Relaxed structures: BiI

The crystal structure of BiI was changed from C2/m to CsCl type or zinc blende. The composition was held, and the atoms and the lattice relaxed within each structure's symmetry.

BiI (C2/m), relaxed in rev-vdW-DF2 (VASP):
{"group": "C2/m", "cell": {"a": 14.711, "b": 4.396, "c": 10.583, "beta": 108.78}, "sites": [["Bi", "4i", 0.1756, 0, 0.9861], ["Bi", "4i", 0.2025, 0, 0.2873], ["I", "4i", 0.043, 0.5, 0.2229], ["I", "4i", 0.1373, 0, 0.6166]]}

BiI (C2/m), relaxed in LDA (SIESTA):
{"group": "C2/m", "cell": {"a": 14.177, "b": 4.313, "c": 10.185, "beta": 109.38}, "sites": [["Bi", "4i", 0.1723, 0, 0.9818], ["Bi", "4i", 0.2007, 0, 0.2924], ["I", "4i", 0.0358, 0.5, 0.2257], ["I", "4i", 0.1328, 0, 0.6132]]}

BiI (Pm-3m), unstable to distortion according to a learned potential, relaxed in rev-vdW-DF2 (VASP):
{"group": "Pm-3m", "cell": {"a": 4.014}, "sites": [["Bi", "1a", 0, 0, 0], ["I", "1b", 0.5, 0.5, 0.5]]}

BiI (F-43m), unstable to distortion according to a learned potential, relaxed in rev-vdW-DF2 (VASP):
{"group": "F-43m", "cell": {"a": 7.485}, "sites": [["Bi", "4a", 0, 0, 0], ["I", "4d", 0.25, 0.25, 0.75]]}

BiI (F-43m), unstable to distortion according to a learned potential, relaxed in LDA (SIESTA):
{"group": "F-43m", "cell": {"a": 7.308}, "sites": [["Bi", "4a", 0, 0, 0], ["I", "4d", 0.25, 0.25, 0.75]]}
